Relaxed structures: TaNi2

Hydrostatic pressure was applied to TaNi2. The atoms and the lattice relaxed at each pressure.

TaNi2 (I4/mmm), relaxed in PBE (Quantum ESPRESSO):
{"group": "I4/mmm", "cell": {"a": 3.173, "c": 7.899}, "sites": [["Ni", "4e", 0, 0, 0.3339], ["Ta", "2a", 0, 0, 0]]}

TaNi2 (I4/mmm), at 3 GPa, relaxed in PBE (Quantum ESPRESSO):
{"group": "I4/mmm", "cell": {"a": 3.157, "c": 7.866}, "sites": [["Ni", "4e", 0, 0, 0.3335], ["Ta", "2a", 0, 0, 0]]}

TaNi2 (I4/mmm), at 3 GPa, relaxed in PBEsol (VASP):
{"group": "I4/mmm", "cell": {"a": 3.121, "c": 7.768}, "sites": [["Ni", "4e", 0, 0, 0.333], ["Ta", "2a", 0, 0, 0]]}

TaNi2 (I4/mmm), at 6 GPa, relaxed in PBE (Quantum ESPRESSO):
{"group": "I4/mmm", "cell": {"a": 3.144, "c": 7.838}, "sites": [["Ni", "4e", 0, 0, 0.3332], ["Ta", "2a", 0, 0, 0]]}

TaNi2 (I4/mmm), at 6 GPa, relaxed in PBEsol (VASP):
{"group": "I4/mmm", "cell": {"a": 3.108, "c": 7.741}, "sites": [["Ni", "4e", 0, 0, 0.3327], ["Ta", "2a", 0, 0, 0]]}

TaNi2 (I4/mmm), at 9 GPa, relaxed in PBE (Quantum ESPRESSO):
{"group": "I4/mmm", "cell": {"a": 3.13, "c": 7.809}, "sites": [["Ni", "4e", 0, 0, 0.3329], ["Ta", "2a", 0, 0, 0]]}

TaNi2 (I4/mmm), at 9 GPa, relaxed in PBEsol (VASP):
{"group": "I4/mmm", "cell": {"a": 3.096, "c": 7.716}, "sites": [["Ni", "4e", 0, 0, 0.3325], ["Ta", "2a", 0, 0, 0]]}

TaNi2 (I4/mmm), at 9 GPa, relaxed in r2SCAN (VASP):
{"group": "I4/mmm", "cell": {"a": 3.108, "c": 7.745}, "sites": [["Ni", "4e", 0, 0, 0.3327], ["Ta", "2a", 0, 0, 0]]}
